Relaxed structures: SrCa3Rh2Ag2N2

In SrCa3Rh2Ag2N2, every Rh atom was replaced by Co or Ir. Each began in the structure of SrCa3Rh2Ag2N2, and the atoms and the lattice relaxed within its symmetry.

SrCa3Rh2Ag2N2 (Fmmm), relaxed in HSE12s (our DFT code):
{"group": "Fmmm", "cell": {"a": 7.511, "b": 10.264, "c": 10.451}, "sites": [["Ag", "8e", 0.25, 0.25, 0], ["Ca", "4a", 0, 0, 0], ["Ca", "8c", 0, 0.25, 0.25], ["N", "8i", 0, 0, 0.2447], ["Rh", "8d", 0.25, 0, 0.25], ["Sr", "4b", 0, 0, 0.5]]}

SrCa3Rh2Ag2N2 (Fmmm), relaxed in vdW-DF2 (SIESTA):
{"group": "Fmmm", "cell": {"a": 7.837, "b": 10.344, "c": 10.561}, "sites": [["Ag", "8e", 0.25, 0.25, 0], ["Ca", "4a", 0, 0, 0], ["Ca", "8c", 0, 0.25, 0.25], ["N", "8i", 0, 0, 0.2424], ["Rh", "8d", 0.25, 0, 0.25], ["Sr", "4b", 0, 0, 0.5]]}

SrCa3Co2Ag2N2 (Fmmm), relaxed in PBEsol (our DFT code):
{"group": "Fmmm", "cell": {"a": 7.007, "b": 10.121, "c": 10.283}, "sites": [["Ag", "8e", 0.25, 0.25, 0], ["Ca", "4a", 0, 0, 0], ["Ca", "8c", 0, 0.25, 0.25], ["Co", "8d", 0.25, 0, 0.25], ["N", "8i", 0, 0, 0.2447], ["Sr", "4b", 0, 0, 0.5]]}

SrCa3Co2Ag2N2 (Fmmm), relaxed in HSE06 (our DFT code):
{"group": "Fmmm", "cell": {"a": 7.001, "b": 10.327, "c": 10.469}, "sites": [["Ag", "8e", 0.25, 0.25, 0], ["Ca", "4a", 0, 0, 0], ["Ca", "8c", 0, 0.25, 0.25], ["Co", "8d", 0.25, 0, 0.25], ["N", "8i", 0, 0, 0.2455], ["Sr", "4b", 0, 0, 0.5]]}

SrCa3Ir2Ag2N2 (Fmmm), relaxed in PBEsol (our DFT code):
{"group": "Fmmm", "cell": {"a": 7.507, "b": 10.083, "c": 10.287}, "sites": [["Ag", "8e", 0.25, 0.25, 0], ["Ca", "4a", 0, 0, 0], ["Ca", "8c", 0, 0.25, 0.25], ["Ir", "8d", 0.25, 0, 0.25], ["N", "8i", 0, 0, 0.2444], ["Sr", "4b", 0, 0, 0.5]]}

SrCa3Ir2Ag2N2 (Fmmm), relaxed in HSE06 (our DFT code):
{"group": "Fmmm", "cell": {"a": 7.499, "b": 10.301, "c": 10.491}, "sites": [["Ag", "8e", 0.25, 0.25, 0], ["Ca", "4a", 0, 0, 0], ["Ca", "8c", 0, 0.25, 0.25], ["Ir", "8d", 0.25, 0, 0.25], ["N", "8i", 0, 0, 0.2452], ["Sr", "4b", 0, 0, 0.5]]}

SrCa3Ir2Ag2N2 (Fmmm), relaxed in HSE12s (our DFT code):
{"group": "Fmmm", "cell": {"a": 7.479, "b": 10.314, "c": 10.502}, "sites": [["Ag", "8e", 0.25, 0.25, 0], ["Ca", "4a", 0, 0, 0], ["Ca", "8c", 0, 0.25, 0.25], ["Ir", "8d", 0.25, 0, 0.25], ["N", "8i", 0, 0, 0.2454], ["Sr", "4b", 0, 0, 0.5]]}

SrCa3Ir2Ag2N2 (Fmmm), relaxed in vdW-DF2 (SIESTA):
{"group": "Fmmm", "cell": {"a": 7.723, "b": 10.434, "c": 10.651}, "sites": [["Ag", "8e", 0.25, 0.25, 0], ["Ca", "4a", 0, 0, 0], ["Ca", "8c", 0, 0.25, 0.25], ["Ir", "8d", 0.25, 0, 0.25], ["N", "8i", 0, 0, 0.2437], ["Sr", "4b", 0, 0, 0.5]]}
